Relaxed structures: MgAg3

In MgAg3, every Ag atom was replaced by Cu, Pd or Au. Each began in the structure of MgAg3, and the atoms and the lattice relaxed within its symmetry.

MgPd3 (Cmmm), relaxed in PBE (VASP):
{"group": "Cmmm", "cell": {"a": 5.728, "b": 7.405, "c": 2.942}, "sites": [["Mg", "2a", 0, 0, 0], ["Pd", "2b", 0, 0.5, 0], ["Pd", "4f", 0.25, 0.25, 0.5]]}

MgAu3 (Cmmm), relaxed in PBE (VASP):
{"group": "Cmmm", "cell": {"a": 5.802, "b": 5.861, "c": 4.171}, "sites": [["Au", "2b", 0, 0.5, 0], ["Au", "4f", 0.25, 0.25, 0.5], ["Mg", "2a", 0, 0, 0]]}

MgCu3 (Cmmm), held on the lattice of MgAg3, relaxed in PBE (VASP):
{"group": "Cmmm", "cell": {"a": 6.059, "b": 7.601, "c": 3.15}, "sites": [["Cu", "2b", 0, 0.5, 0], ["Cu", "4f", 0.25, 0.25, 0.5], ["Mg", "2a", 0, 0, 0]]}
